Relaxed structures: Sr2RuO4

In Sr2RuO4, one O atom in 20 (next to 1 Ru) was replaced by N, P or Cl. All runs used one cell of 35 atoms, in which the atoms and the lattice relaxed.

N substituting for O (next to 1 Ru) in Sr2RuO4 (I4/mmm), 1 in 20, relaxed in r2SCAN:
{"group": "I4", "cell": {"a": 8.631, "c": 12.806}, "sites": [["N", "2a", 0, 0, 0.7567], ["O", "2a", 0, 0, 0.4364], ["O", "4b", 0, 0.5, 0.0984], ["O", "8c", 0.0972, 0.2008, 0.6002], ["O", "8c", 0.0974, 0.6992, 0.2617], ["O", "8c", 0.1011, 0.7, 0.9372], ["O", "8c", 0.1032, 0.1984, 0.0989], ["Ru", "2a", 0, 0, 0.6165], ["Ru", "8c", 0.0974, 0.6982, 0.0987], ["Sr", "2a", 0, 0, 0.2469], ["Sr", "2a", 0, 0, 0.9573], ["Sr", "8c", 0.0999, 0.7069, 0.4532], ["Sr", "8c", 0.1042, 0.693, 0.7475]]}

N substituting for O (next to 1 Ru) in Sr2RuO4 (I4/mmm), 1 in 20, relaxed in PBEsol:
{"group": "I4", "cell": {"a": 8.571, "c": 12.714}, "sites": [["N", "2a", 0, 0, 0.7582], ["O", "2a", 0, 0, 0.4358], ["O", "4b", 0, 0.5, 0.0996], ["O", "8c", 0.0981, 0.6998, 0.2622], ["O", "8c", 0.0986, 0.2004, 0.5993], ["O", "8c", 0.1012, 0.6991, 0.9373], ["O", "8c", 0.1019, 0.1991, 0.0989], ["Ru", "2a", 0, 0, 0.6133], ["Ru", "8c", 0.0984, 0.6989, 0.0992], ["Sr", "2a", 0, 0, 0.2473], ["Sr", "2a", 0, 0, 0.9555], ["Sr", "8c", 0.0993, 0.7055, 0.4526], ["Sr", "8c", 0.1025, 0.6955, 0.7482]]}

N substituting for O (next to 1 Ru) in Sr2RuO4 (I4/mmm), 1 in 20, relaxed in r2SCAN+rVV10:
{"group": "I4", "cell": {"a": 8.604, "c": 12.76}, "sites": [["N", "2a", 0, 0, 0.757], ["O", "2a", 0, 0, 0.4365], ["O", "4b", 0, 0.5, 0.0988], ["O", "8c", 0.0979, 0.2006, 0.5998], ["O", "8c", 0.0981, 0.6993, 0.262], ["O", "8c", 0.1007, 0.6998, 0.937], ["O", "8c", 0.1027, 0.1985, 0.099], ["Ru", "2a", 0, 0, 0.6156], ["Ru", "8c", 0.0978, 0.6985, 0.0988], ["Sr", "2a", 0, 0, 0.2471], ["Sr", "2a", 0, 0, 0.9569], ["Sr", "8c", 0.0998, 0.7061, 0.4532], ["Sr", "8c", 0.1037, 0.6936, 0.7475]]}

N substituting for O (next to 1 Ru) in Sr2RuO4 (I4/mmm), 1 in 20, relaxed in HSE06:
{"group": "I4", "cell": {"a": 8.589, "c": 12.915}, "sites": [["N", "2a", 0, 0, 0.7593], ["O", "2a", 0, 0, 0.4256], ["O", "4b", 0, 0.5, 0.0963], ["O", "8c", 0.0646, 0.208, 0.6], ["O", "8c", 0.1, 0.6949, 0.2592], ["O", "8c", 0.1008, 0.7019, 0.9377], ["O", "8c", 0.1099, 0.1998, 0.0999], ["Ru", "2a", 0, 0, 0.6309], ["Ru", "8c", 0.0951, 0.6914, 0.0979], ["Sr", "2a", 0, 0, 0.2418], ["Sr", "2a", 0, 0, 0.966], ["Sr", "8c", 0.1068, 0.7142, 0.4516], ["Sr", "8c", 0.1108, 0.6847, 0.7496]]}

P substituting for O (next to 1 Ru) in Sr2RuO4 (I4/mmm), 1 in 20, relaxed in r2SCAN:
{"group": "I4", "cell": {"a": 8.66, "c": 13.087}, "sites": [["O", "2a", 0, 0, 0.4288], ["O", "4b", 0, 0.5, 0.1018], ["O", "8c", 0.0981, 0.2003, 0.5909], ["O", "8c", 0.0999, 0.6938, 0.9415], ["O", "8c", 0.1009, 0.2015, 0.1013], ["O", "8c", 0.1015, 0.6999, 0.26], ["P", "2a", 0, 0, 0.7702], ["Ru", "2a", 0, 0, 0.5998], ["Ru", "8c", 0.1016, 0.6973, 0.099], ["Sr", "2a", 0, 0, 0.2471], ["Sr", "2a", 0, 0, 0.9761], ["Sr", "8c", 0.1041, 0.7019, 0.4518], ["Sr", "8c", 0.1089, 0.6827, 0.7491]]}

P substituting for O (next to 1 Ru) in Sr2RuO4 (I4/mmm), 1 in 20, relaxed in PBEsol:
{"group": "I4", "cell": {"a": 8.605, "c": 12.978}, "sites": [["O", "2a", 0, 0, 0.2278], ["O", "4b", 0, 0.5, 0.4028], ["O", "8c", 0.098, 0.2005, 0.3897], ["O", "8c", 0.0992, 0.694, 0.7411], ["O", "8c", 0.1007, 0.2017, 0.9019], ["O", "8c", 0.102, 0.6999, 0.0604], ["P", "2a", 0, 0, 0.5707], ["Ru", "2a", 0, 0, 0.3983], ["Ru", "8c", 0.1017, 0.6975, 0.8994], ["Sr", "2a", 0, 0, 0.047], ["Sr", "2a", 0, 0, 0.7761], ["Sr", "8c", 0.1046, 0.7015, 0.2513], ["Sr", "8c", 0.1083, 0.6835, 0.5498]]}

P substituting for O (next to 1 Ru) in Sr2RuO4 (I4/mmm), 1 in 20, relaxed in r2SCAN+rVV10:
{"group": "I4", "cell": {"a": 8.636, "c": 13.027}, "sites": [["O", "2a", 0, 0, 0.2288], ["O", "4b", 0, 0.5, 0.4018], ["O", "8c", 0.0981, 0.2003, 0.3908], ["O", "8c", 0.0997, 0.694, 0.7411], ["O", "8c", 0.1009, 0.2016, 0.9016], ["O", "8c", 0.1019, 0.6998, 0.0603], ["P", "2a", 0, 0, 0.5706], ["Ru", "2a", 0, 0, 0.3996], ["Ru", "8c", 0.1016, 0.6974, 0.8991], ["Sr", "2a", 0, 0, 0.047], ["Sr", "2a", 0, 0, 0.7763], ["Sr", "8c", 0.1042, 0.7016, 0.2517], ["Sr", "8c", 0.1085, 0.6828, 0.549]]}

P substituting for O (next to 1 Ru) in Sr2RuO4 (I4/mmm), 1 in 20, relaxed in HSE06:
{"group": "I4", "cell": {"a": 8.62, "c": 13.134}, "sites": [["O", "2a", 0, 0, 0.4222], ["O", "4b", 0, 0.5, 0.0962], ["O", "8c", 0.061, 0.2117, 0.5934], ["O", "8c", 0.1004, 0.6992, 0.9404], ["O", "8c", 0.1028, 0.693, 0.2576], ["O", "8c", 0.1107, 0.2012, 0.1025], ["P", "2a", 0, 0, 0.7768], ["Ru", "2a", 0, 0, 0.6191], ["Ru", "8c", 0.0973, 0.6893, 0.0975], ["Sr", "2a", 0, 0, 0.2435], ["Sr", "2a", 0, 0, 0.9851], ["Sr", "8c", 0.1113, 0.712, 0.4502], ["Sr", "8c", 0.1116, 0.6783, 0.7486]]}

Cl substituting for O (next to 1 Ru) in Sr2RuO4 (I4/mmm), 1 in 20, relaxed in r2SCAN:
{"group": "I4", "cell": {"a": 8.691, "c": 12.96}, "sites": [["Cl", "2a", 0, 0, 0.772], ["O", "2a", 0, 0, 0.4317], ["O", "4b", 0, 0.5, 0.0984], ["O", "8c", 0.0988, 0.2006, 0.1046], ["O", "8c", 0.0989, 0.7016, 0.9384], ["O", "8c", 0.0992, 0.1992, 0.5935], ["O", "8c", 0.1037, 0.6956, 0.262], ["Ru", "2a", 0, 0, 0.5842], ["Ru", "8c", 0.1027, 0.6982, 0.0994], ["Sr", "2a", 0, 0, 0.2468], ["Sr", "2a", 0, 0, 0.9787], ["Sr", "8c", 0.1069, 0.6942, 0.4533], ["Sr", "8c", 0.1081, 0.6818, 0.7462]]}

Cl substituting for O (next to 1 Ru) in Sr2RuO4 (I4/mmm), 1 in 20, relaxed in PBEsol:
{"group": "I4", "cell": {"a": 8.64, "c": 12.832}, "sites": [["Cl", "2a", 0, 0, 0.7715], ["O", "2a", 0, 0, 0.4312], ["O", "4b", 0, 0.5, 0.0978], ["O", "8c", 0.0987, 0.1995, 0.594], ["O", "8c", 0.0989, 0.2002, 0.105], ["O", "8c", 0.0989, 0.7021, 0.9378], ["O", "8c", 0.1033, 0.6952, 0.2624], ["Ru", "2a", 0, 0, 0.5848], ["Ru", "8c", 0.1025, 0.6983, 0.0993], ["Sr", "2a", 0, 0, 0.247], ["Sr", "2a", 0, 0, 0.9785], ["Sr", "8c", 0.1071, 0.6945, 0.4531], ["Sr", "8c", 0.1078, 0.682, 0.7463]]}

Cl substituting for O (next to 1 Ru) in Sr2RuO4 (I4/mmm), 1 in 20, relaxed in r2SCAN+rVV10:
{"group": "I4", "cell": {"a": 8.665, "c": 12.902}, "sites": [["Cl", "2a", 0, 0, 0.7721], ["O", "2a", 0, 0, 0.4315], ["O", "4b", 0, 0.5, 0.0982], ["O", "8c", 0.0989, 0.7018, 0.938], ["O", "8c", 0.0989, 0.2006, 0.1046], ["O", "8c", 0.0991, 0.1993, 0.5937], ["O", "8c", 0.1037, 0.6957, 0.2623], ["Ru", "2a", 0, 0, 0.5846], ["Ru", "8c", 0.1026, 0.6983, 0.0994], ["Sr", "2a", 0, 0, 0.2468], ["Sr", "2a", 0, 0, 0.9786], ["Sr", "8c", 0.1066, 0.6945, 0.4533], ["Sr", "8c", 0.1077, 0.6821, 0.7462]]}

Cl substituting for O (next to 1 Ru) in Sr2RuO4 (I4/mmm), 1 in 20, relaxed in HSE06:
{"group": "I4", "cell": {"a": 8.646, "c": 12.979}, "sites": [["Cl", "2a", 0, 0, 0.7713], ["O", "2a", 0, 0, 0.4326], ["O", "4b", 0, 0.5, 0.0887], ["O", "8c", 0.0951, 0.2039, 0.1081], ["O", "8c", 0.0997, 0.7061, 0.9392], ["O", "8c", 0.1003, 0.1989, 0.5929], ["O", "8c", 0.1052, 0.6923, 0.2617], ["Ru", "2a", 0, 0, 0.5842], ["Ru", "8c", 0.1067, 0.6985, 0.0999], ["Sr", "2a", 0, 0, 0.2488], ["Sr", "2a", 0, 0, 0.9795], ["Sr", "8c", 0.1062, 0.6787, 0.7474], ["Sr", "8c", 0.1103, 0.6914, 0.4524]]}
